Computed properties of NiRuAl3 (Cmcm)

NiRuAl3 was modelled from Ru2Al3 (I4/mmm) by making a 1 + 1 superlattice of Ru and Ni (110) planes, then rearranging the Ni and Ru atoms into a pattern of space group Cmcm.

Structure relaxed by r2SCAN in our DFT code. Also run on that structure: the hybrid HSE06 (our DFT code) and the hybrid HSE12s+SOC (our DFT code). Relaxed separately: the machine-learned potential PET-OMat-S.

Computing times, on virtual CPUs of a shared Intel Xeon server
Method | k-points | One run
r2SCAN (our DFT code) | 8×8×8 | 2.2 min on 2 CPUs
r2SCAN (VASP) | 8×8×8 | not given
OFR2 (VASP) | 8×8×8 | not given
r2SCAN+rVV10 (our DFT code) | 8×8×8 | 2.8 min on 1 CPU
HSE06 (our DFT code) | 8×8×8 | 3.4 min on 8 CPUs
HSE12s+SOC (our DFT code) | 8×8×8 | 20 min on 16 CPUs
PET-OMat-S | n/a | under 1 s on 1 CPU
One run is the wall time to compute the 10-atom cell from scratch, at fixed geometry with those k-points, plus any analysis of its bands, orbitals and charges, which differs between methods.

A machine-learned potential finds that this structure, once disturbed, distorts and gains at least 6 meV per atom. The properties listed below are for a state with no moment on Ni. HSE06 tends to make a metal's bands too wide and its moments too large, so a GGA is often nearer to measurement. HSE12s+SOC tends to make a metal's bands too wide and its moments too large, so a GGA is often nearer to measurement. HSE12s is a refit of the screened hybrid HSE06, with more exact exchange of half the range. The density of states is a broadened average over interpolated bands, and can be 20% or more from the value at the Fermi level itself.

The crystal is orthorhombic, Cmcm (No. 63), with a = 4.293 Å, b = 14.204 Å, c = 4.294 Å. Its sites are Al 4c (0, 0.7492, 1/4), 4c (0, 0.0590, 3/4), 4c (0, 0.5561, 1/4); Ni 4c (0, 0.1472, 1/4); Ru 4c (0, 0.3532, 1/4).

Formation energy (eV/atom): r2SCAN gives −0.593, PET-OMat-S gives −0.553
Volume per atom (Å³): r2SCAN gives 13.09, PET-OMat-S gives 13.39
Density of states within 0.4 eV of E_F (states/eV per atom): r2SCAN gives 0.48, HSE06 gives 0.36, HSE12s+SOC gives 0.37

It has no band gap in r2SCAN, and the states at the Fermi level are mainly Ru d and Ni d. It has none in HSE06 or HSE12s+SOC either.

At 0 K, PET-OMat-S finds it unstable against strain. In r2SCAN another ordering, of space group I4mm, lies 69 meV/atom lower.